Relaxed structures: LaOCl

In LaOCl, one Cl atom in 16 was replaced by S or I. All runs used one cell of 48 atoms, in which the atoms and the lattice relaxed.

LaOCl (P4/nmm), relaxed in r2SCAN+D3(BJ)-ATM:
{"group": "P4/nmm", "origin": 2, "cell": {"a": 4.107, "c": 6.911}, "sites": [["Cl", "2c", 0.25, 0.25, 0.3687], ["La", "2c", 0.25, 0.25, 0.8246], ["O", "2a", 0.25, 0.75, 0]]}

S substituting for Cl in LaOCl (P4/nmm), 1 in 16, spin-polarized, relaxed in r2SCAN:
{"group": "I4mm", "cell": {"a": 11.641, "c": 13.946}, "sites": [["Cl", "2a", 0, 0, 0.9403], ["Cl", "4b", 0, 0.5, 0.4402], ["Cl", "8c", 0.2499, 0.2499, 0.9408], ["Cl", "8d", 0, 0.2463, 0.3091], ["Cl", "8d", 0, 0.2506, 0.809], ["La", "2a", 0, 0, 0.2084], ["La", "2a", 0, 0, 0.7137], ["La", "4b", 0, 0.5, 0.2115], ["La", "8c", 0.2496, 0.2496, 0.2117], ["La", "8d", 0, 0.2495, 0.5373], ["La", "8d", 0, 0.2506, 0.0369], ["O", "8c", 0.1249, 0.1249, 0.1235], ["O", "8c", 0.125, 0.125, 0.6263], ["O", "16e", 0.1247, 0.3746, 0.125], ["S", "2a", 0, 0, 0.4562]]}

S substituting for Cl in LaOCl (P4/nmm), 1 in 16, spin-polarized, relaxed in PBE:
{"group": "I4mm", "cell": {"a": 11.679, "c": 14.04}, "sites": [["Cl", "2a", 0, 0, 0.9395], ["Cl", "4b", 0, 0.5, 0.4396], ["Cl", "8c", 0.25, 0.25, 0.4404], ["Cl", "8d", 0, 0.2449, 0.3096], ["Cl", "8d", 0, 0.2509, 0.8093], ["La", "2a", 0, 0, 0.2078], ["La", "2a", 0, 0, 0.7134], ["La", "4b", 0, 0.5, 0.2107], ["La", "8c", 0.2494, 0.2494, 0.2112], ["La", "8d", 0, 0.249, 0.5377], ["La", "8d", 0, 0.2507, 0.0371], ["O", "8c", 0.1249, 0.1249, 0.1231], ["O", "8c", 0.1251, 0.1251, 0.6268], ["O", "16e", 0.1247, 0.3746, 0.1249], ["S", "2a", 0, 0, 0.4584]]}

S substituting for Cl in LaOCl (P4/nmm), 1 in 16, spin-polarized, relaxed in r2SCAN+D3(BJ)-ATM:
{"group": "I4mm", "cell": {"a": 11.609, "c": 13.864}, "sites": [["Cl", "2a", 0, 0, 0.9403], ["Cl", "4b", 0, 0.5, 0.44], ["Cl", "8c", 0.2497, 0.2497, 0.9405], ["Cl", "8d", 0, 0.2468, 0.3094], ["Cl", "8d", 0, 0.2505, 0.8091], ["La", "2a", 0, 0, 0.2096], ["La", "2a", 0, 0, 0.7139], ["La", "4b", 0, 0.5, 0.212], ["La", "8c", 0.2497, 0.2497, 0.2123], ["La", "8d", 0, 0.2497, 0.5366], ["La", "8d", 0, 0.2504, 0.0365], ["O", "8c", 0.1249, 0.1249, 0.1238], ["O", "8c", 0.125, 0.125, 0.6261], ["O", "16e", 0.1247, 0.3746, 0.125], ["S", "2a", 0, 0, 0.4552]]}

I substituting for Cl in LaOCl (P4/nmm), 1 in 16, relaxed in r2SCAN:
{"group": "I4mm", "cell": {"a": 11.673, "c": 14.097}, "sites": [["Cl", "2a", 0, 0, 0.9412], ["Cl", "4b", 0, 0.5, 0.4431], ["Cl", "8c", 0.249, 0.249, 0.4415], ["Cl", "8d", 0, 0.2512, 0.8095], ["Cl", "8d", 0, 0.256, 0.3057], ["I", "2a", 0, 0, 0.4331], ["La", "2a", 0, 0, 0.2017], ["La", "2a", 0, 0, 0.7128], ["La", "4b", 0, 0.5, 0.2135], ["La", "8c", 0.2494, 0.2494, 0.212], ["La", "8d", 0, 0.2517, 0.0373], ["La", "8d", 0, 0.2533, 0.5421], ["O", "8c", 0.1257, 0.1257, 0.6279], ["O", "8c", 0.1258, 0.1258, 0.1218], ["O", "16e", 0.1243, 0.3749, 0.1258]]}

I substituting for Cl in LaOCl (P4/nmm), 1 in 16, relaxed in PBE:
{"group": "I4mm", "cell": {"a": 11.701, "c": 14.229}, "sites": [["Cl", "2a", 0, 0, 0.941], ["Cl", "4b", 0, 0.5, 0.4433], ["Cl", "8c", 0.2488, 0.2488, 0.4416], ["Cl", "8d", 0, 0.2514, 0.8096], ["Cl", "8d", 0, 0.256, 0.3054], ["I", "2a", 0, 0, 0.4324], ["La", "2a", 0, 0, 0.2013], ["La", "2a", 0, 0, 0.7124], ["La", "4b", 0, 0.5, 0.2129], ["La", "8c", 0.2494, 0.2494, 0.2113], ["La", "8d", 0, 0.2518, 0.038], ["La", "8d", 0, 0.253, 0.5428], ["O", "8c", 0.1256, 0.1256, 0.628], ["O", "8c", 0.1258, 0.1258, 0.1218], ["O", "16e", 0.1244, 0.3749, 0.1258]]}

I substituting for Cl in LaOCl (P4/nmm), 1 in 16, relaxed in r2SCAN+D3(BJ)-ATM:
{"group": "I4mm", "cell": {"a": 11.644, "c": 13.999}, "sites": [["Cl", "2a", 0, 0, 0.9409], ["Cl", "4b", 0, 0.5, 0.4426], ["Cl", "8c", 0.2491, 0.2491, 0.4411], ["Cl", "8d", 0, 0.2511, 0.8098], ["Cl", "8d", 0, 0.2559, 0.3064], ["I", "2a", 0, 0, 0.4334], ["La", "2a", 0, 0, 0.2021], ["La", "2a", 0, 0, 0.7132], ["La", "4b", 0, 0.5, 0.2141], ["La", "8c", 0.2494, 0.2494, 0.2126], ["La", "8d", 0, 0.2517, 0.0367], ["La", "8d", 0, 0.2534, 0.5415], ["O", "8c", 0.1258, 0.1258, 0.6278], ["O", "8c", 0.1259, 0.1259, 0.1218], ["O", "16e", 0.1242, 0.3748, 0.1258]]}
